Relaxed structures: SiGe5N8

In SiGe5N8, one Ge atom in 10 (site 5 of 5) was replaced by Ga, Sb or Ce. All runs used one cell of 28 atoms, in which the atoms and the lattice relaxed.

Ga substituting for Ge (site 5 of 5) in SiGe5N8 (Pm), 1 in 10, spin-polarized, relaxed in PBEsol:
28
Lattice="0 -6.1082 0 3.9786 0 6.9324 -8.0251 3.0541 0.0145" pbc="T T T"
N -5.518 -3.807 0.12
N -5.518 -0.774 0.12
Ge -5.462 0.764 1.14
Ge -5.469 -2.291 1.16
Ge -2.327 -2.291 1.637
Ge -2.34 0.764 1.632
N -1.447 -3.82 2.103
N -1.447 -0.761 2.103
N 1.095 -5.345 2.286
N -4.034 -2.291 2.339
N 1.096 -2.291 2.267
N -4.037 0.764 2.293
Ge 0.246 -3.814 2.832
Ge 0.246 -0.768 2.832
Ge -4.266 -2.291 4.203
Ga -4.241 0.764 4.188
N -0.075 -3.794 4.645
N -0.075 -0.787 4.645
N -5.15 -0.793 4.689
N -5.15 2.32 4.689
N -2.498 -2.291 4.856
N -2.445 0.764 4.88
Si -1.698 -3.824 5.303
Si -1.698 -0.757 5.303
Ge 1.41 -3.823 5.744
Ge 1.41 -0.758 5.744
N 1.385 -2.291 6.754
N 1.358 0.764 6.753

Sb substituting for Ge (site 5 of 5) in SiGe5N8 (Pm), 1 in 10, spin-polarized, relaxed in PBEsol:
28
Lattice="0 -6.1939 0 4.0597 0 6.8196 -8.1937 3.097 0.0179" pbc="T T T"
N -5.568 -3.863 0.14
N -5.568 -0.782 0.14
Ge -5.563 -2.323 1.167
Ge -5.523 0.774 1.163
Ge -2.365 -2.323 1.619
Ge -2.4 0.774 1.708
N -1.476 -3.868 2.065
N -1.476 -0.778 2.065
N 1.071 -5.42 2.152
N 1.11 -2.323 2.171
N -4.082 -2.323 2.279
N -4.115 0.774 2.37
Ge 0.256 -3.866 2.73
Ge 0.256 -0.78 2.73
Ge -4.331 -2.323 4.094
Sb -4.377 0.774 4.387
N -0.073 -3.813 4.544
N -5.45 -0.947 4.493
N -0.073 -0.832 4.544
N -5.45 2.496 4.493
N -2.308 0.774 4.742
N -2.56 -2.323 4.809
Si -1.662 -3.849 5.219
Si -1.662 -0.797 5.219
Ge 1.351 -3.913 5.681
Ge 1.351 -0.733 5.681
N 1.512 -2.323 6.604
N 1.297 0.774 6.717

Ce substituting for Ge (site 5 of 5) in SiGe5N8 (Pm), 1 in 10, relaxed in PBEsol (doubtful):
28
Lattice="0 -6.1746 0 3.9285 0 7.1566 -7.9781 3.0873 0.0463" pbc="T T T"
N -5.601 -3.789 0.157
N -5.601 -0.842 0.157
Ge -5.538 0.772 1.046
Ge -5.502 -2.315 1.285
Ge -2.175 0.772 1.549
Ge -2.35 -2.315 1.742
N -3.952 0.772 1.911
N -1.445 -3.851 2.245
N -1.445 -0.78 2.245
N 1.031 -5.403 2.421
N -4.057 -2.315 2.488
N 1.213 -2.315 2.485
Ge 0.25 -3.847 3.043
Ge 0.25 -0.784 3.043
Ce -4.219 0.772 3.972
Ge -4.296 -2.315 4.378
N -5.259 -0.859 4.826
N -5.259 2.402 4.826
N -0.096 -3.799 4.867
N -0.096 -0.832 4.867
N -2.534 -2.315 5.044
N -2.357 0.772 5.225
Si -1.707 -3.838 5.555
Si -1.707 -0.793 5.555
Ge 1.368 -3.856 5.98
Ge 1.368 -0.775 5.98
N 1.62 0.772 6.91
N 1.399 -2.315 7.037
